Computed properties of Fe2CuPtB4 (Pm)

Fe2CuPtB4 was built from Fe2CoNiB4 (Pm; itself made from FeB by substitution) by replacing Ni by Pt, then replacing Co by Cu.

We optimised the atoms and lattice with plane-wave PBEsol in VASP, keeping the symmetry. We then ran SCAN (VASP) on the result. For comparison we relaxed it with the machine-learned potential MACE-MPA-0.

Computing times, on virtual CPUs of a shared server
Method | k-points | One run
PBEsol (VASP) | 9×11×7 | 4 min on 8 CPUs
SCAN (VASP) | 9×11×7 | 19 min on 12 CPUs
MACE-MPA-0 | n/a | under 1 s on 1 CPU
One run is the wall time to compute the 8-atom cell from scratch, at fixed geometry with those k-points, plus any analysis of its bands, orbitals and charges, which differs between methods.

The density of states is a broadened average over interpolated bands, and can be 20% or more from the value at the Fermi level itself. The spins were started parallel, and another order may lie lower.

The crystal is monoclinic (Pm). Its primitive cell in POSCAR format:
Fe2CuPtB4
1.0
4.0291 0 -0.1391
0 3.0487 0
-0.1816 0 5.6176
B Fe Cu Pt
4 2 1 1
Direct
0.8704 0.5 0.0271
0.1252 0 0.982
0.4053 0 0.4568
0.5998 0.5 0.5365
0.3845 0.5 0.1852
0.6232 0 0.8299
0.8866 0 0.308
0.1051 0.5 0.6746

At 0 K, MACE-MPA-0 finds no imaginary vibration in a supercell of 32 atoms.

Property | PBEsol | MACE-MPA-0 | SCAN
Formation energy (eV/atom) | −0.147 | −0.069 | n/a
Spin moment per atom (μB) | 0.06 | n/a | 0.41
Volume per atom (Å³) | 8.62 | 8.90 | n/a
Bulk modulus (GPa) | n/a | 234 | n/a
Density of states at E_F (states/eV per atom) | 0.47 | n/a | 0.38

It has no band gap in PBEsol, and the states at the Fermi level are mainly Fe d.